Crystal record: CaNi12B6 (R-3m)

The starting structure is Materials Project mp-21312.

VASP relaxed the atoms and the lattice in PBE, with PBE PAW potentials (B, Ca_pv, Ni_pv), a 520 eV cutoff, Gaussian smearing of 0.1 eV and 5×5×5 k-points along the computed cell's own vectors. The spins are collinear and spin–orbit coupling is left out, so no moment has an orbital part. An atom's moment is the part within a sphere round it, so the atoms' moments needn't add up to the cell's.

Computing times, on virtual CPUs of a shared server
Method | k-points | Work | Runs | Total CPU time
PBE (VASP) | 5×5×5 | 1 cell of 19 atoms, relaxed | 4 | 2 h
A total includes any relaxation, mostly from another method's geometry, and further runs for band edges, spin states, other properties or references, whose cells and meshes can differ.

The PBE formation energy is against the pure elements, each relaxed by the same method, and has no fitted corrections. In a test on known compounds, such values lay typically 0.05 eV per atom from measured enthalpies, and over 0.18 in one case of ten. It doesn't show whether the crystal is stable against other compounds.

The crystal is trigonal, R-3m (No. 166, hexagonal axes), with a = 9.505 Å, c = 7.379 Å. These and the sites are of the conventional cell, and the computed one has 19 atoms.

Element | Site | Position | Spin moment in PBE (μB)
B | 18h | 0.1896, 0.3793, 0.0464 | 0.00
Ca | 3a | 0, 0, 0 | 0.00
Ni | 18g | 0, 0.3695, 1/2 | 0.00
Ni | 18h | 0.0897, 0.1793, 0.3659 | 0.00

Property | Method and value
Net spin moment of the 19-atom cell | PBE gives 0.00 μB
Formation energy | PBE gives −0.355 eV/atom
Volume | PBE gives 10.13 Å³ per atom

In PBE the state given has no atom with a moment of 0.1 μB or more, and no gap or one of under 0.1 eV. Its spins started with sizes of 1.5 μB on Ni. The crystal was first relaxed from a start with parallel spins, and two other patterns of signs were then tried at that geometry. Both ended with much the same moments as the first. An order that wasn't tried may lie lower. The relaxation kept the symmetry of the atoms and their starting spins. Any distortions of under 0.02 Å were then averaged out.

The measured lattice constant a is 9.528 Å (Jung and Weltzer, 1991), while PBE gives 9.505 Å. The measured lattice constant c is 7.407 Å (Jung and Weltzer, 1991), while PBE gives 7.379 Å.